LaYCu2Si2 (P-3m1)

The starting structure is a calculated one from the Open Quantum Materials Database.

We optimised the atoms and lattice with plane-wave r2SCAN, keeping the symmetry. For comparison we relaxed it with the hybrid HSE06.

Computing times, on virtual CPUs of a shared Intel Xeon server
Method | k-points | One run
r2SCAN | 11×11×5 | 84 s on 1 CPU
r2SCAN+D3(BJ)+SOC | 11×11×5 | 95 s on 2 CPUs
HSE06 | 9×9×4 | 76 s on 4 CPUs
One run is the wall time to compute the 6-atom cell from scratch, at fixed geometry with those k-points, plus any analysis of its bands, orbitals and charges, which differs between methods.

The plasma energy is the unscreened one, from the bands' slopes on the Fermi surface, which was sampled on a fine grid of its own, and not on the k-mesh. It is not the plasmon's energy, which is shifted by transitions between bands. Among metals that have been measured, Drude fits to optical data mostly come within 10% of such values for simple and noble metals. They are up to about 40% lower for transition metals and their compounds, and lower still for strongly correlated ones. The mean over directions is a root mean square, and can be far from the value in any one direction: here the values in the basal plane and along c differ by a factor of up to 1.7. The product ρλ of resistivity and mean free path follows from the Fermi surface alone, which was sampled on a fine grid of its own, and not on the k-mesh. It assumes one mean free path λ for all electrons, and gives neither ρ nor λ by itself. The smaller it is, the less resistivity a thin film's or wire's surfaces add. As a guide to real films it is rough: among metals that have been measured, fits to resistivity against thickness match it for some, and are larger for most, at times tenfold. The mean over directions is a harmonic one, and can be far from the value in any one direction: here the values in the basal plane and along c differ by a factor of up to 1.9. HSE06 tends to make a metal's bands too wide and its moments too large, so a GGA is often nearer to measurement.

Method | Formation energy (eV/atom) | Volume per atom (Å³) | Drude plasma energy (mean over directions), in eV | Resistivity times mean free path, ρλ (mean over directions), in 10⁻¹⁶ Ω m²
r2SCAN | −0.715 | 19.97 | 2.57 | 34.1
HSE06 | −0.726 | 20.05 | n/a | n/a

It has no band gap in r2SCAN. It has none in HSE06 either.

At 0 K, PBEsol in a DFT program finds no imaginary vibration in a supercell of 192 atoms.

The crystal is trigonal (P-3m1). Its primitive cell in extended XYZ format, in Å:
6
Lattice="4.1639 0 0 -2.0819 3.606 0 0 0 7.9806" pbc="T T T"
Si 0 2.404 5.868
Si 2.082 1.202 2.112
Cu 0 2.404 2.161
Cu 2.082 1.202 5.82
Y 0 0 3.99
La 0 0 0